Relaxed structures: K2Li2SeTe

A uniaxial stress strained K2Li2SeTe along [110]. Positive strain is tensile. The atoms and the rest of the lattice relaxed, so that the only stress is the imposed one.

K2Li2SeTe (P4mm), relaxed in LDA (our DFT code):
{"group": "P4mm", "cell": {"a": 4.53, "c": 7.291}, "sites": [["K", "1a", 0, 0, 0.9992], ["K", "1b", 0.5, 0.5, 0.3202], ["Li", "2c", 0, 0.5, 0.6829], ["Se", "1b", 0.5, 0.5, 0.866], ["Te", "1a", 0, 0, 0.4707]]}

K2Li2SeTe (P4mm), relaxed in mBEEF (VASP):
{"group": "P4mm", "cell": {"a": 4.641, "c": 7.522}, "sites": [["K", "1a", 0, 0, 0.9971], ["K", "1b", 0.5, 0.5, 0.3202], ["Li", "2c", 0, 0.5, 0.6838], ["Se", "1b", 0.5, 0.5, 0.8614], ["Te", "1a", 0, 0, 0.4756]]}

K2Li2SeTe (P4mm), -2.4% uniaxial strain along [110], relaxed in r2SCAN (our DFT code):
{"group": "Cmm2", "cell": {"a": 6.441, "b": 6.603, "c": 7.576}, "sites": [["K", "2a", 0, 0, 0.9994], ["K", "2b", 0, 0.5, 0.6816], ["Li", "4c", 0.25, 0.25, 0.3174], ["Se", "2b", 0, 0.5, 0.1342], ["Te", "2a", 0, 0, 0.528]]}

K2Li2SeTe (P4mm), -2.4% uniaxial strain along [110], relaxed in PBEsol (VASP):
{"group": "Cmm2", "cell": {"a": 6.373, "b": 6.534, "c": 7.527}, "sites": [["K", "2a", 0, 0, 0.999], ["K", "2b", 0, 0.5, 0.6813], ["Li", "4c", 0.25, 0.25, 0.3173], ["Se", "2b", 0, 0.5, 0.1342], ["Te", "2a", 0, 0, 0.5288]]}

K2Li2SeTe (P4mm), -2.4% uniaxial strain along [110], relaxed in LDA (our DFT code):
{"group": "Cmm2", "cell": {"a": 6.253, "b": 6.408, "c": 7.373}, "sites": [["K", "2a", 0, 0, 0.9989], ["K", "2b", 0, 0.5, 0.683], ["Li", "4c", 0.25, 0.25, 0.3169], ["Se", "2b", 0, 0.5, 0.1326], ["Te", "2a", 0, 0, 0.5296]]}

K2Li2SeTe (P4mm), -2.4% uniaxial strain along [110], relaxed in r2SCAN+D3(BJ) (our DFT code):
{"group": "Cmm2", "cell": {"a": 6.374, "b": 6.531, "c": 7.494}, "sites": [["K", "2a", 0, 0, 0.9984], ["K", "2b", 0, 0.5, 0.6836], ["Li", "4c", 0.25, 0.25, 0.3171], ["Se", "2b", 0, 0.5, 0.1331], ["Te", "2a", 0, 0, 0.5288]]}

K2Li2SeTe (P4mm), -2.4% uniaxial strain along [110], relaxed in mBEEF (VASP):
{"group": "Cmm2", "cell": {"a": 6.405, "b": 6.576, "c": 7.598}, "sites": [["K", "2a", 0, 0, 0.0015], ["K", "2b", 0, 0.5, 0.6828], ["Li", "4c", 0.25, 0.25, 0.3159], ["Se", "2b", 0, 0.5, 0.1372], ["Te", "2a", 0, 0, 0.5247]]}

K2Li2SeTe (P4mm), -2.4% uniaxial strain along [110], relaxed in HSE06 (our DFT code):
{"group": "Cmm2", "cell": {"a": 6.434, "b": 6.598, "c": 7.587}, "sites": [["K", "2a", 0, 0, 0], ["K", "2b", 0, 0.5, 0.6801], ["Li", "4c", 0.25, 0.25, 0.3176], ["Se", "2b", 0, 0.5, 0.1358], ["Te", "2a", 0, 0, 0.5269]]}

K2Li2SeTe (P4mm), -2.4% uniaxial strain along [110], relaxed in HISS (our DFT code):
{"group": "Cmm2", "cell": {"a": 6.426, "b": 6.591, "c": 7.586}, "sites": [["K", "2a", 0, 0, 0.9991], ["K", "2b", 0, 0.5, 0.6817], ["Li", "4c", 0.25, 0.25, 0.3174], ["Se", "2b", 0, 0.5, 0.1352], ["Te", "2a", 0, 0, 0.5273]]}

K2Li2SeTe (P4mm), -1.2% uniaxial strain along [110], relaxed in r2SCAN (our DFT code):
{"group": "Cmm2", "cell": {"a": 6.52, "b": 6.601, "c": 7.536}, "sites": [["K", "2a", 0, 0, 0.0003], ["K", "2b", 0, 0.5, 0.6801], ["Li", "4c", 0.25, 0.25, 0.3175], ["Se", "2b", 0, 0.5, 0.1348], ["Te", "2a", 0, 0, 0.5279]]}

K2Li2SeTe (P4mm), -1.2% uniaxial strain along [110], relaxed in PBEsol (VASP):
{"group": "Cmm2", "cell": {"a": 6.451, "b": 6.532, "c": 7.486}, "sites": [["K", "2a", 0, 0, 0.9998], ["K", "2b", 0, 0.5, 0.6798], ["Li", "4c", 0.25, 0.25, 0.3174], ["Se", "2b", 0, 0.5, 0.1349], ["Te", "2a", 0, 0, 0.5286]]}

K2Li2SeTe (P4mm), -1.2% uniaxial strain along [110], relaxed in LDA (our DFT code):
{"group": "Cmm2", "cell": {"a": 6.329, "b": 6.407, "c": 7.331}, "sites": [["K", "2a", 0, 0, 0.9999], ["K", "2b", 0, 0.5, 0.6813], ["Li", "4c", 0.25, 0.25, 0.317], ["Se", "2b", 0, 0.5, 0.1333], ["Te", "2a", 0, 0, 0.5295]]}

K2Li2SeTe (P4mm), -1.2% uniaxial strain along [110], relaxed in r2SCAN+D3(BJ) (our DFT code):
{"group": "Cmm2", "cell": {"a": 6.452, "b": 6.53, "c": 7.453}, "sites": [["K", "2a", 0, 0, 0.9993], ["K", "2b", 0, 0.5, 0.6819], ["Li", "4c", 0.25, 0.25, 0.3172], ["Se", "2b", 0, 0.5, 0.1337], ["Te", "2a", 0, 0, 0.5287]]}

K2Li2SeTe (P4mm), -1.2% uniaxial strain along [110], relaxed in mBEEF (VASP):
{"group": "Cmm2", "cell": {"a": 6.484, "b": 6.57, "c": 7.556}, "sites": [["K", "2a", 0, 0, 0.0022], ["K", "2b", 0, 0.5, 0.6811], ["Li", "4c", 0.25, 0.25, 0.3161], ["Se", "2b", 0, 0.5, 0.1378], ["Te", "2a", 0, 0, 0.5245]]}

K2Li2SeTe (P4mm), -1.2% uniaxial strain along [110], relaxed in HSE06 (our DFT code):
{"group": "Cmm2", "cell": {"a": 6.513, "b": 6.595, "c": 7.547}, "sites": [["K", "2a", 0, 0, 0.0008], ["K", "2b", 0, 0.5, 0.6786], ["Li", "4c", 0.25, 0.25, 0.3177], ["Se", "2b", 0, 0.5, 0.1364], ["Te", "2a", 0, 0, 0.5268]]}

K2Li2SeTe (P4mm), -1.2% uniaxial strain along [110], relaxed in HISS (our DFT code):
{"group": "Cmm2", "cell": {"a": 6.505, "b": 6.587, "c": 7.546}, "sites": [["K", "2a", 0, 0, 0.9998], ["K", "2b", 0, 0.5, 0.6803], ["Li", "4c", 0.25, 0.25, 0.3174], ["Se", "2b", 0, 0.5, 0.1358], ["Te", "2a", 0, 0, 0.5272]]}

K2Li2SeTe (P4mm), +1.2% uniaxial strain along [110], relaxed in r2SCAN (our DFT code):
{"group": "Cmm2", "cell": {"a": 6.597, "b": 6.679, "c": 7.461}, "sites": [["K", "2a", 0, 0, 0.9983], ["K", "2b", 0, 0.5, 0.3226], ["Li", "4c", 0.25, 0.25, 0.6823], ["Se", "2b", 0, 0.5, 0.8638], ["Te", "2a", 0, 0, 0.4726]]}

K2Li2SeTe (P4mm), +1.2% uniaxial strain along [110], relaxed in PBEsol (VASP):
{"group": "Cmm2", "cell": {"a": 6.527, "b": 6.608, "c": 7.41}, "sites": [["K", "2a", 0, 0, 0.9988], ["K", "2b", 0, 0.5, 0.3227], ["Li", "4c", 0.25, 0.25, 0.6824], ["Se", "2b", 0, 0.5, 0.8636], ["Te", "2a", 0, 0, 0.472]]}

K2Li2SeTe (P4mm), +1.2% uniaxial strain along [110], relaxed in LDA (our DFT code):
{"group": "Cmm2", "cell": {"a": 6.405, "b": 6.483, "c": 7.254}, "sites": [["K", "2a", 0, 0, 0.9984], ["K", "2b", 0, 0.5, 0.3216], ["Li", "4c", 0.25, 0.25, 0.6829], ["Se", "2b", 0, 0.5, 0.8652], ["Te", "2a", 0, 0, 0.471]]}

K2Li2SeTe (P4mm), +1.2% uniaxial strain along [110], relaxed in r2SCAN+D3(BJ) (our DFT code):
{"group": "Cmm2", "cell": {"a": 6.53, "b": 6.609, "c": 7.379}, "sites": [["K", "2a", 0, 0, 0.999], ["K", "2b", 0, 0.5, 0.321], ["Li", "4c", 0.25, 0.25, 0.6827], ["Se", "2b", 0, 0.5, 0.8649], ["Te", "2a", 0, 0, 0.4718]]}

K2Li2SeTe (P4mm), +1.2% uniaxial strain along [110], relaxed in mBEEF (VASP):
{"group": "Cmm2", "cell": {"a": 6.559, "b": 6.642, "c": 7.487}, "sites": [["K", "2a", 0, 0, 0.9964], ["K", "2b", 0, 0.5, 0.3213], ["Li", "4c", 0.25, 0.25, 0.6838], ["Se", "2b", 0, 0.5, 0.8607], ["Te", "2a", 0, 0, 0.4759]]}

K2Li2SeTe (P4mm), +1.2% uniaxial strain along [110], relaxed in HSE06 (our DFT code):
{"group": "Cmm2", "cell": {"a": 6.589, "b": 6.671, "c": 7.473}, "sites": [["K", "2a", 0, 0, 0.998], ["K", "2b", 0, 0.5, 0.3238], ["Li", "4c", 0.25, 0.25, 0.6821], ["Se", "2b", 0, 0.5, 0.8622], ["Te", "2a", 0, 0, 0.4737]]}

K2Li2SeTe (P4mm), +1.2% uniaxial strain along [110], relaxed in HISS (our DFT code):
{"group": "Cmm2", "cell": {"a": 6.581, "b": 6.663, "c": 7.472}, "sites": [["K", "2a", 0, 0, 0.9989], ["K", "2b", 0, 0.5, 0.3221], ["Li", "4c", 0.25, 0.25, 0.6824], ["Se", "2b", 0, 0.5, 0.8628], ["Te", "2a", 0, 0, 0.4734]]}

K2Li2SeTe (P4mm), +2.4% uniaxial strain along [110], relaxed in r2SCAN (our DFT code):
{"group": "Cmm2", "cell": {"a": 6.595, "b": 6.758, "c": 7.427}, "sites": [["K", "2a", 0, 0, 0.9978], ["K", "2b", 0, 0.5, 0.3237], ["Li", "4c", 0.25, 0.25, 0.6823], ["Se", "2b", 0, 0.5, 0.863], ["Te", "2a", 0, 0, 0.473]]}

K2Li2SeTe (P4mm), +2.4% uniaxial strain along [110], relaxed in PBEsol (VASP):
{"group": "Cmm2", "cell": {"a": 6.525, "b": 6.686, "c": 7.374}, "sites": [["K", "2a", 0, 0, 0.9983], ["K", "2b", 0, 0.5, 0.3238], ["Li", "4c", 0.25, 0.25, 0.6824], ["Se", "2b", 0, 0.5, 0.8628], ["Te", "2a", 0, 0, 0.4724]]}

K2Li2SeTe (P4mm), +2.4% uniaxial strain along [110], relaxed in LDA (our DFT code):
{"group": "Cmm2", "cell": {"a": 6.404, "b": 6.56, "c": 7.218}, "sites": [["K", "2a", 0, 0, 0.9977], ["K", "2b", 0, 0.5, 0.3229], ["Li", "4c", 0.25, 0.25, 0.6828], ["Se", "2b", 0, 0.5, 0.8644], ["Te", "2a", 0, 0, 0.4714]]}

K2Li2SeTe (P4mm), +2.4% uniaxial strain along [110], relaxed in r2SCAN+D3(BJ) (our DFT code):
{"group": "Cmm2", "cell": {"a": 6.529, "b": 6.687, "c": 7.345}, "sites": [["K", "2a", 0, 0, 0.9983], ["K", "2b", 0, 0.5, 0.3222], ["Li", "4c", 0.25, 0.25, 0.6826], ["Se", "2b", 0, 0.5, 0.8642], ["Te", "2a", 0, 0, 0.4722]]}

K2Li2SeTe (P4mm), +2.4% uniaxial strain along [110], relaxed in mBEEF (VASP):
{"group": "Cmm2", "cell": {"a": 6.553, "b": 6.72, "c": 7.456}, "sites": [["K", "2a", 0, 0, 0.9959], ["K", "2b", 0, 0.5, 0.3223], ["Li", "4c", 0.25, 0.25, 0.6838], ["Se", "2b", 0, 0.5, 0.86], ["Te", "2a", 0, 0, 0.4762]]}

K2Li2SeTe (P4mm), +2.4% uniaxial strain along [110], relaxed in HSE06 (our DFT code):
{"group": "Cmm2", "cell": {"a": 6.585, "b": 6.75, "c": 7.438}, "sites": [["K", "2a", 0, 0, 0.9975], ["K", "2b", 0, 0.5, 0.3249], ["Li", "4c", 0.25, 0.25, 0.6821], ["Se", "2b", 0, 0.5, 0.8614], ["Te", "2a", 0, 0, 0.4741]]}

K2Li2SeTe (P4mm), +2.4% uniaxial strain along [110], relaxed in HISS (our DFT code):
{"group": "Cmm2", "cell": {"a": 6.578, "b": 6.742, "c": 7.437}, "sites": [["K", "2a", 0, 0, 0.9984], ["K", "2b", 0, 0.5, 0.3231], ["Li", "4c", 0.25, 0.25, 0.6823], ["Se", "2b", 0, 0.5, 0.862], ["Te", "2a", 0, 0, 0.4738]]}

K2Li2SeTe (P4mm), +2.4% uniaxial strain along [110], other dimensions held, relaxed in r2SCAN (our DFT code):
{"group": "Cmm2", "cell": {"a": 6.599, "b": 6.758, "c": 7.498}, "sites": [["K", "2a", 0, 0, 0.9979], ["K", "2b", 0, 0.5, 0.3235], ["Li", "4c", 0.25, 0.25, 0.6822], ["Se", "2b", 0, 0.5, 0.863], ["Te", "2a", 0, 0, 0.4732]]}

K2Li2SeTe (P4mm), +2.4% uniaxial strain along [110], other dimensions held, relaxed in PBEsol (VASP):
{"group": "Cmm2", "cell": {"a": 6.53, "b": 6.686, "c": 7.447}, "sites": [["K", "2a", 0, 0, 0.9984], ["K", "2b", 0, 0.5, 0.3237], ["Li", "4c", 0.25, 0.25, 0.6823], ["Se", "2b", 0, 0.5, 0.8627], ["Te", "2a", 0, 0, 0.4726]]}

K2Li2SeTe (P4mm), +2.4% uniaxial strain along [110], other dimensions held, relaxed in LDA (our DFT code):
{"group": "Cmm2", "cell": {"a": 6.406, "b": 6.56, "c": 7.291}, "sites": [["K", "2a", 0, 0, 0.9981], ["K", "2b", 0, 0.5, 0.3224], ["Li", "4c", 0.25, 0.25, 0.6827], ["Se", "2b", 0, 0.5, 0.8645], ["Te", "2a", 0, 0, 0.4716]]}

K2Li2SeTe (P4mm), +2.4% uniaxial strain along [110], other dimensions held, relaxed in r2SCAN+D3(BJ) (our DFT code):
{"group": "Cmm2", "cell": {"a": 6.531, "b": 6.687, "c": 7.415}, "sites": [["K", "2a", 0, 0, 0.9987], ["K", "2b", 0, 0.5, 0.3217], ["Li", "4c", 0.25, 0.25, 0.6825], ["Se", "2b", 0, 0.5, 0.8643], ["Te", "2a", 0, 0, 0.4723]]}

K2Li2SeTe (P4mm), +2.4% uniaxial strain along [110], other dimensions held, relaxed in mBEEF (VASP):
{"group": "Cmm2", "cell": {"a": 6.563, "b": 6.72, "c": 7.524}, "sites": [["K", "2a", 0, 0, 0.9956], ["K", "2b", 0, 0.5, 0.3223], ["Li", "4c", 0.25, 0.25, 0.6839], ["Se", "2b", 0, 0.5, 0.86], ["Te", "2a", 0, 0, 0.4764]]}

K2Li2SeTe (P4mm), +2.4% uniaxial strain along [110], other dimensions held, relaxed in HSE06 (our DFT code):
{"group": "Cmm2", "cell": {"a": 6.592, "b": 6.75, "c": 7.509}, "sites": [["K", "2a", 0, 0, 0.9975], ["K", "2b", 0, 0.5, 0.325], ["Li", "4c", 0.25, 0.25, 0.682], ["Se", "2b", 0, 0.5, 0.8613], ["Te", "2a", 0, 0, 0.4743]]}

K2Li2SeTe (P4mm), +2.4% uniaxial strain along [110], other dimensions held, relaxed in HISS (our DFT code):
{"group": "Cmm2", "cell": {"a": 6.584, "b": 6.742, "c": 7.508}, "sites": [["K", "2a", 0, 0, 0.9985], ["K", "2b", 0, 0.5, 0.3231], ["Li", "4c", 0.25, 0.25, 0.6822], ["Se", "2b", 0, 0.5, 0.8619], ["Te", "2a", 0, 0, 0.474]]}
